Relaxed structures: TiSn3O8

The amount of Sb in TiSn3O8 was varied, by putting it in place of one Sn atom (site 2 of 2) in cells of 36 and 24 atoms. In each cell the atoms and the lattice relaxed.

Sb substituting for Sn (site 2 of 2) in TiSn3O8 (C222), 11.1% Sb, relaxed in PBE:
36
Lattice="-0.0041 7.9551 -0.001 -5.9706 1.9925 -5.2092 -5.969 1.9912 5.2068" pbc="T T T"
O -5.979 3.97 -4.659
O -5.979 7.966 -4.695
O -5.979 2.055 -3.106
O -5.97 5.884 -3.104
Ti -5.962 3.978 -2.597
Sn -5.98 7.935 -2.591
O -7.883 3.966 -2.118
O -4.053 3.975 -2.13
O -8.034 7.967 -2.118
O -3.916 7.954 -2.111
O -5.963 3.985 -0.575
O -9.954 7.959 -0.58
O -1.992 7.964 -0.565
O -9.952 3.991 -0.521
O -1.994 3.984 -0.531
O -5.982 7.959 -0.503
Sb -0.021 0.018 -0.007
Sn -7.929 3.966 0.006
Sn -3.994 4.001 -0.001
Sn -3.982 7.941 0.009
Sn -7.988 7.979 0.004
O -3.973 1.994 0.514
O -7.97 5.972 0.522
O -3.978 5.97 0.574
O -7.971 9.951 0.579
O -7.948 3.913 2.129
O -3.976 4.047 2.12
O -3.977 7.895 2.126
O -7.969 8.032 2.129
Sn -3.956 1.995 2.593
Sn -7.962 5.973 2.599
Ti -3.98 5.969 2.602
Ti -7.974 9.95 2.599
O -5.904 5.962 3.068
O -6.032 9.959 3.09
Sn -5.955 5.95 5.187

Sb substituting for Sn (site 2 of 2) in TiSn3O8 (C222), 16.7% Sb, relaxed in PBE:
24
Lattice="-3.9834 -3.9834 -0.0068 -1.9873 -1.9873 5.2044 -7.9762 7.9762 0" pbc="T T T"
Sn -3.993 0.009 -0.003
Sb -0.027 0.027 0
Sn -7.938 3.955 -0.003
Sn -4.007 4.007 0
O -3.994 2.004 0.515
O -7.989 5.985 0.512
O -4.01 -1.978 0.562
O -7.969 1.989 0.571
O -3.979 -3.917 2.123
O -3.975 -0.062 2.12
O -7.969 0.071 2.116
O -7.954 3.915 2.122
Ti -3.988 -1.982 2.599
Ti -7.958 1.987 2.599
Sn -3.987 2 2.602
Sn -7.949 5.961 2.602
O -5.909 -1.996 3.078
O -2.053 -1.991 3.074
O -9.886 1.983 3.075
O -6.042 1.998 3.081
O -3.993 -1.961 4.635
O -7.96 1.998 4.627
O -7.974 -1.977 4.682
O -11.955 2.018 4.685
